Orthorhombic ZrTa2AlC4 from first principles

ZrTa2AlC4 was modelled from ZrTa2TiC4 (Cmmm; itself made from TaC by substitution) by replacing Ti by Al.

We optimised the atoms and lattice with plane-wave PBE in VASP, keeping the symmetry. For comparison we relaxed it with the machine-learned potential PET-OMat-S.

Computing times, on virtual CPUs of a shared server
Method | k-points | One run
PBE (VASP) | 7×7×11 | 3.7 min on 1 CPU
r2SCAN (VASP) | 7×7×11 | 4.4 min on 2 CPUs
PET-OMat-S | n/a | under 1 s on 1 CPU
One run is the wall time to compute the 8-atom cell from scratch, at fixed geometry with those k-points, plus any analysis of its bands, orbitals and charges, which differs between methods.

The density of states is a broadened average over interpolated bands, and can be 20% or more from the value at the Fermi level itself. The formation energy's elemental references include diamond-cubic C.

The crystal is orthorhombic (Cmmm). Its primitive cell in POSCAR format:
ZrTa2AlC4
1.0
3.1409 -4.5242 0
3.1409 4.5242 0
0 0 3.1794
C Al Zr Ta
4 1 1 2
Direct
0.7466 0.2534 0
0.7358 0.7358 0.5
0.2642 0.2642 0.5
0.2534 0.7466 0
0.5 0.5 0
0 0 0
0 0.5 0.5
0.5 0 0.5

At 0 K, PET-OMat-S finds no imaginary vibration in a supercell of 16 atoms.

Method | Formation energy (eV/atom) | Volume per atom (Å³) | Bulk modulus (GPa) | Density of states at E_F (states/eV per atom)
PBE | −0.466 | 11.30 | n/a | 0.20
PET-OMat-S | −0.451 | 11.33 | 256 | n/a

It has no band gap in PBE, and the states at the Fermi level are mainly Ta d and C p.